Relaxed structures: LaZnAsO

Superlattices of LaZnAsO and YZnAsO were built with (100) interfaces. Each has n planes of La and then n of Y, and n was varied. Each stands free: its atoms and lattice relaxed, so the two kinds of layer share one in-plane lattice. The two pure crystals are given unstrained, in the same structure.

LaZnAsO (P4/nmm), relaxed in r2SCAN (VASP):
{"group": "P4/nmm", "origin": 2, "cell": {"a": 4.089, "c": 9.109}, "sites": [["As", "2c", 0.25, 0.25, 0.1691], ["La", "2c", 0.25, 0.25, 0.6336], ["O", "2b", 0.25, 0.75, 0.5], ["Zn", "2a", 0.25, 0.75, 0]]}

LaZnAsO (P4/nmm), relaxed in PBEsol (VASP):
{"group": "P4/nmm", "origin": 2, "cell": {"a": 4.055, "c": 8.942}, "sites": [["As", "2c", 0.25, 0.25, 0.1734], ["La", "2c", 0.25, 0.25, 0.6354], ["O", "2b", 0.25, 0.75, 0.5], ["Zn", "2a", 0.25, 0.75, 0]]}

LaZnAsO (P4/nmm), relaxed in LDA+U (Quantum ESPRESSO):
{"group": "P4/nmm", "origin": 2, "cell": {"a": 4.022, "c": 8.84}, "sites": [["As", "2c", 0.25, 0.25, 0.1738], ["La", "2c", 0.25, 0.25, 0.6369], ["O", "2b", 0.25, 0.75, 0.5], ["Zn", "2a", 0.25, 0.75, 0]]}

LaZnAsO (P4/nmm), relaxed in r2SCAN+rVV10 (VASP):
{"group": "P4/nmm", "origin": 2, "cell": {"a": 4.076, "c": 9.037}, "sites": [["As", "2c", 0.25, 0.25, 0.1704], ["La", "2c", 0.25, 0.25, 0.6347], ["O", "2b", 0.25, 0.75, 0.5], ["Zn", "2a", 0.25, 0.75, 0]]}

LaYZn2As2O2 (P4mm), 1 + 1 superlattice, relaxed in PBEsol (VASP):
{"group": "P4mm", "cell": {"a": 3.984, "c": 8.858}, "sites": [["As", "1a", 0, 0, 0.8235], ["As", "1b", 0.5, 0.5, 0.1807], ["La", "1b", 0.5, 0.5, 0.6336], ["O", "2c", 0, 0.5, 0.4909], ["Y", "1a", 0, 0, 0.3753], ["Zn", "2c", 0, 0.5, 0.0025]]}

LaYZn2As2O2 (P4mm), 1 + 1 superlattice, relaxed in LDA+U (Quantum ESPRESSO):
{"group": "P4mm", "cell": {"a": 3.948, "c": 8.759}, "sites": [["As", "1a", 0, 0, 0.8232], ["As", "1b", 0.5, 0.5, 0.1817], ["La", "1b", 0.5, 0.5, 0.6349], ["O", "2c", 0, 0.5, 0.4903], ["Y", "1a", 0, 0, 0.3739], ["Zn", "2c", 0, 0.5, 0.0028]]}

LaYZn2As2O2 (P4mm), 1 + 1 superlattice, relaxed in r2SCAN+rVV10 (VASP):
{"group": "P4mm", "cell": {"a": 4.003, "c": 8.932}, "sites": [["As", "1a", 0, 0, 0.8267], ["As", "1b", 0.5, 0.5, 0.1783], ["La", "1b", 0.5, 0.5, 0.6327], ["O", "2c", 0, 0.5, 0.4906], ["Y", "1a", 0, 0, 0.3752], ["Zn", "2c", 0, 0.5, 0.0029]]}

LaYZn2As2O2 (P21/m), 2 + 2 superlattice, relaxed in PBEsol (VASP):
{"group": "P2_1/m", "cell": {"a": 7.965, "b": 3.987, "c": 8.868, "beta": 90.17}, "sites": [["As", "2e", 0.1314, 0.75, 0.8247], ["As", "2e", 0.3822, 0.25, 0.1816], ["La", "2e", 0.1248, 0.75, 0.36], ["O", "2e", 0.1302, 0.25, 0.502], ["O", "2e", 0.3798, 0.75, 0.5027], ["Y", "2e", 0.3763, 0.25, 0.6177], ["Zn", "2e", 0.1273, 0.25, 0.0039], ["Zn", "2e", 0.3779, 0.75, 0.0046]]}

YZnAsO (P4/nmm), relaxed in r2SCAN (VASP):
{"group": "P4/nmm", "origin": 2, "cell": {"a": 3.94, "c": 8.881}, "sites": [["As", "2c", 0.25, 0.25, 0.1806], ["O", "2b", 0.25, 0.75, 0.5], ["Y", "2c", 0.25, 0.25, 0.6218], ["Zn", "2a", 0.25, 0.75, 0]]}

YZnAsO (P4/nmm), relaxed in LDA+U (Quantum ESPRESSO):
{"group": "P4/nmm", "origin": 2, "cell": {"a": 3.872, "c": 8.664}, "sites": [["As", "2c", 0.25, 0.25, 0.1854], ["O", "2b", 0.25, 0.75, 0.5], ["Y", "2c", 0.25, 0.25, 0.6242], ["Zn", "2a", 0.25, 0.75, 0]]}

YZnAsO (P4/nmm), relaxed in r2SCAN+rVV10 (VASP):
{"group": "P4/nmm", "origin": 2, "cell": {"a": 3.927, "c": 8.823}, "sites": [["As", "2c", 0.25, 0.25, 0.1818], ["O", "2b", 0.25, 0.75, 0.5], ["Y", "2c", 0.25, 0.25, 0.6228], ["Zn", "2a", 0.25, 0.75, 0]]}
